Relaxed structures: CaSi2

In strained CaSi2, one Si atom in 32 was replaced by Ni, Ga or Ge. All runs used one cell of 48 atoms, in which the atoms and the lattice normal to the strained plane relaxed.

Ni substituting for Si in CaSi2 (R-3m), under -1.2% of biaxial strain in the (0001) plane, 1 in 32, relaxed in PBEsol:
{"group": "R3m", "cell": {"a": 15.055, "c": 15.697}, "sites": [["Ca", "3a", 0, 0, 0.4998], ["Ca", "9b", 0.0828, 0.1657, 0.1682], ["Ca", "9b", 0.1666, 0.0833, 0.8331], ["Ca", "9b", 0.167, 0.334, 0.8337], ["Ca", "18c", 0.0004, 0.2497, 0.499], ["Ni", "3a", 0, 0, 0.3119], ["Si", "3a", 0, 0, 0.6973], ["Si", "9b", 0.0807, 0.1615, 0.3616], ["Si", "9b", 0.0834, 0.1668, 0.9693], ["Si", "9b", 0.1666, 0.0833, 0.0314], ["Si", "9b", 0.1667, 0.3335, 0.6351], ["Si", "9b", 0.167, 0.3339, 0.0305], ["Si", "9b", 0.167, 0.0835, 0.6353], ["Si", "18c", 0.0008, 0.2501, 0.6979], ["Si", "18c", 0.0013, 0.2504, 0.3024]]}

Ni substituting for Si in CaSi2 (R-3m), under -1.2% of biaxial strain in the (0001) plane, 1 in 32, relaxed in r2SCAN:
{"group": "R3m", "cell": {"a": 15.055, "c": 15.87}, "sites": [["Ca", "3a", 0, 0, 0.4999], ["Ca", "9b", 0.0831, 0.1662, 0.1682], ["Ca", "9b", 0.1669, 0.0834, 0.8331], ["Ca", "9b", 0.1669, 0.3338, 0.8337], ["Ca", "18c", 0.0004, 0.2498, 0.499], ["Ni", "3a", 0, 0, 0.3127], ["Si", "3a", 0, 0, 0.6967], ["Si", "9b", 0.0809, 0.1618, 0.361], ["Si", "9b", 0.0834, 0.1668, 0.97], ["Si", "9b", 0.1665, 0.0833, 0.0307], ["Si", "9b", 0.1667, 0.3334, 0.6361], ["Si", "9b", 0.1669, 0.0835, 0.636], ["Si", "9b", 0.167, 0.3339, 0.0299], ["Si", "18c", 0.0006, 0.25, 0.6971], ["Si", "18c", 0.001, 0.2502, 0.303]]}

Ga substituting for Si in CaSi2 (R-3m), under -1.2% of biaxial strain in the (0001) plane, 1 in 32, relaxed in PBEsol:
{"group": "R3m", "cell": {"a": 15.055, "c": 15.741}, "sites": [["Ca", "3a", 0, 0, 0.4985], ["Ca", "9b", 0.0839, 0.1678, 0.167], ["Ca", "9b", 0.1669, 0.0835, 0.8331], ["Ca", "9b", 0.1669, 0.3339, 0.8337], ["Ca", "18c", 0.0004, 0.2505, 0.4998], ["Ga", "3a", 0, 0, 0.2993], ["Si", "3a", 0, 0, 0.6972], ["Si", "9b", 0.0833, 0.1667, 0.9693], ["Si", "9b", 0.0847, 0.1693, 0.3651], ["Si", "9b", 0.1667, 0.3333, 0.6353], ["Si", "9b", 0.1669, 0.0834, 0.6357], ["Si", "9b", 0.1669, 0.0835, 0.031], ["Si", "9b", 0.167, 0.3339, 0.0305], ["Si", "18c", 0.0011, 0.2512, 0.303], ["Si", "18c", 0.0012, 0.2504, 0.6976]]}

Ga substituting for Si in CaSi2 (R-3m), under -1.2% of biaxial strain in the (0001) plane, 1 in 32, relaxed in r2SCAN:
{"group": "R3m", "cell": {"a": 15.055, "c": 15.91}, "sites": [["Ca", "3a", 0, 0, 0.4981], ["Ca", "9b", 0.0836, 0.1673, 0.1672], ["Ca", "9b", 0.1669, 0.0834, 0.8331], ["Ca", "9b", 0.167, 0.3339, 0.8337], ["Ca", "18c", 0.0004, 0.2504, 0.4998], ["Ga", "3a", 0, 0, 0.2995], ["Si", "3a", 0, 0, 0.6964], ["Si", "9b", 0, 0.5, 0.3027], ["Si", "9b", 0.0834, 0.1667, 0.97], ["Si", "9b", 0.0846, 0.1692, 0.3645], ["Si", "9b", 0.1668, 0.0834, 0.6364], ["Si", "9b", 0.1669, 0.3338, 0.0299], ["Si", "9b", 0.1669, 0.0835, 0.0302], ["Si", "18c", 0.0011, 0.2511, 0.3038], ["Si", "18c", 0.0011, 0.2504, 0.6969]]}

Ge substituting for Si in CaSi2 (R-3m), under -1.2% of biaxial strain in the (0001) plane, 1 in 32, relaxed in PBEsol:
{"group": "R3m", "cell": {"a": 15.055, "c": 15.751}, "sites": [["Ca", "3a", 0, 0, 0.4994], ["Ca", "9b", 0.0839, 0.1677, 0.1664], ["Ca", "9b", 0.1666, 0.0833, 0.8334], ["Ca", "9b", 0.1667, 0.3333, 0.8334], ["Ca", "18c", 0.0001, 0.2502, 0.5001], ["Ge", "3a", 0, 0, 0.2994], ["Si", "3a", 0, 0, 0.6977], ["Si", "9b", 0.0834, 0.1667, 0.9689], ["Si", "9b", 0.0845, 0.1691, 0.3652], ["Si", "9b", 0.1666, 0.0833, 0.6354], ["Si", "9b", 0.1667, 0.0833, 0.0313], ["Si", "9b", 0.1667, 0.3334, 0.6356], ["Si", "9b", 0.1668, 0.3336, 0.0311], ["Si", "18c", 0.0002, 0.2505, 0.3022], ["Si", "18c", 0.0003, 0.25, 0.6979]]}

Ge substituting for Si in CaSi2 (R-3m), under -1.2% of biaxial strain in the (0001) plane, 1 in 32, relaxed in r2SCAN:
{"group": "R3m", "cell": {"a": 15.055, "c": 15.929}, "sites": [["Ca", "3a", 0, 0, 0.4994], ["Ca", "9b", 0.0838, 0.1676, 0.1664], ["Ca", "9b", 0.1666, 0.0833, 0.8334], ["Ca", "9b", 0.1667, 0.3333, 0.8334], ["Ca", "18c", 0.0001, 0.2502, 0.5001], ["Ge", "3a", 0, 0, 0.3001], ["Si", "3a", 0, 0, 0.697], ["Si", "9b", 0.0833, 0.1667, 0.9697], ["Si", "9b", 0.0844, 0.1689, 0.3644], ["Si", "9b", 0.1666, 0.0833, 0.6361], ["Si", "9b", 0.1667, 0.0833, 0.0306], ["Si", "9b", 0.1667, 0.3334, 0.6363], ["Si", "9b", 0.1668, 0.3335, 0.0304], ["Si", "18c", 0.0002, 0.2505, 0.303], ["Si", "18c", 0.0002, 0.25, 0.6972]]}
